Relaxed structures: KUO3

In KUO3, every K atom was replaced by Na or Rb. Each began in the structure of KUO3, and the atoms and the lattice relaxed within its symmetry.

KUO3 (Pm-3m), spin-polarized, relaxed in LDA+U (VASP):
{"group": "Pm-3m", "cell": {"a": 4.304}, "sites": [["K", "1b", 0.5, 0.5, 0.5], ["O", "3d", 0, 0, 0.5], ["U", "1a", 0, 0, 0]]}

KUO3 (Pm-3m), spin-polarized, relaxed in TM (VASP):
{"group": "Pm-3m", "cell": {"a": 4.297}, "sites": [["K", "1b", 0.5, 0.5, 0.5], ["O", "3d", 0, 0, 0.5], ["U", "1a", 0, 0, 0]]}

KUO3 (Pm-3m), spin-polarized, relaxed in r2SCANh (our DFT code):
{"group": "Pm-3m", "cell": {"a": 4.292}, "sites": [["K", "1b", 0.5, 0.5, 0.5], ["O", "3d", 0, 0, 0.5], ["U", "1a", 0, 0, 0]]}

NaUO3 (Pm-3m), spin-polarized, unstable to distortion according to a learned potential, relaxed in LDA+U (VASP):
{"group": "Pm-3m", "cell": {"a": 4.281}, "sites": [["Na", "1b", 0.5, 0.5, 0.5], ["O", "3d", 0, 0, 0.5], ["U", "1a", 0, 0, 0]]}

NaUO3 (Pm-3m), spin-polarized, unstable to distortion according to a learned potential, relaxed in r2SCAN (VASP):
{"group": "Pm-3m", "cell": {"a": 4.268}, "sites": [["Na", "1b", 0.5, 0.5, 0.5], ["O", "3d", 0, 0, 0.5], ["U", "1a", 0, 0, 0]]}

NaUO3 (Pm-3m), spin-polarized, unstable to distortion according to a learned potential, relaxed in TM (VASP):
{"group": "Pm-3m", "cell": {"a": 4.265}, "sites": [["Na", "1b", 0.5, 0.5, 0.5], ["O", "3d", 0, 0, 0.5], ["U", "1a", 0, 0, 0]]}

NaUO3 (Pm-3m), spin-polarized, unstable to distortion according to a learned potential, relaxed in r2SCANh (our DFT code):
{"group": "Pm-3m", "cell": {"a": 4.261}, "sites": [["Na", "1b", 0.5, 0.5, 0.5], ["O", "3d", 0, 0, 0.5], ["U", "1a", 0, 0, 0]]}

NaUO3 (Pm-3m), spin-polarized, unstable to distortion according to a learned potential, relaxed in HSE06 (our DFT code):
{"group": "Pm-3m", "cell": {"a": 4.255}, "sites": [["Na", "1b", 0.5, 0.5, 0.5], ["O", "3d", 0, 0, 0.5], ["U", "1a", 0, 0, 0]]}

RbUO3 (Pm-3m), spin-polarized, relaxed in LDA+U (VASP):
{"group": "Pm-3m", "cell": {"a": 4.327}, "sites": [["O", "3d", 0, 0, 0.5], ["Rb", "1b", 0.5, 0.5, 0.5], ["U", "1a", 0, 0, 0]]}

RbUO3 (Pm-3m), spin-polarized, relaxed in TM (VASP):
{"group": "Pm-3m", "cell": {"a": 4.325}, "sites": [["O", "3d", 0, 0, 0.5], ["Rb", "1b", 0.5, 0.5, 0.5], ["U", "1a", 0, 0, 0]]}
